Relaxed structures: GaS

One point defect at a time was put into strained GaS: Ga vacancy; F interstitial. The perfect cell has 64 atoms. Its lattice was held, and the atoms relaxed.

GaS (R-3m), under +2.4% of biaxial strain in the (0001) plane, relaxed in PBE+D3(BJ):
{"group": "R-3m", "cell": {"a": 3.703, "c": 22.701}, "sites": [["Ga", "6c", 0, 0, 0.0538], ["S", "6c", 0, 0, 0.2341]]}

A neutral Ga vacancy in GaS (R-3m), under +2.4% of biaxial strain in the (0001) plane, 64-atom cell, relaxed in PBE+D3(BJ):
{"group": "R-3m", "cell": {"a": 14.813, "c": 22.701}, "sites": [["Ga", "3a", 0, 0, 0], ["Ga", "18h", 0.0011, 0.5005, 0.9456], ["Ga", "18h", 0.0831, 0.1661, 0.7219], ["Ga", "18h", 0.084, 0.1681, 0.6136], ["Ga", "36i", 0.0016, 0.253, 0.9468], ["S", "6c", 0, 0, 0.2326], ["S", "18h", 0.0002, 0.5001, 0.765], ["S", "18h", 0.0755, 0.151, 0.9212], ["S", "18h", 0.0832, 0.1663, 0.4315], ["S", "36i", 0.0001, 0.2489, 0.2322]]}

A neutral F interstitial in GaS (R-3m), under +2.4% of biaxial strain in the (0001) plane, 64-atom cell, relaxed in PBE+D3(BJ):
{"group": "R-3m", "cell": {"a": 14.813, "c": 22.701}, "sites": [["F", "3b", 0, 0, 0.5], ["Ga", "6c", 0, 0, 0.4139], ["Ga", "18h", 0.0005, 0.5003, 0.5537], ["Ga", "18h", 0.0828, 0.1657, 0.1125], ["Ga", "18h", 0.0838, 0.1675, 0.2204], ["Ga", "36i", 0.0016, 0.2508, 0.5541], ["S", "6c", 0, 0, 0.2663], ["S", "18h", 0.0005, 0.5002, 0.7332], ["S", "18h", 0.0835, 0.167, 0.9331], ["S", "18h", 0.0873, 0.1746, 0.3951], ["S", "36i", 0.0005, 0.2508, 0.7345]]}
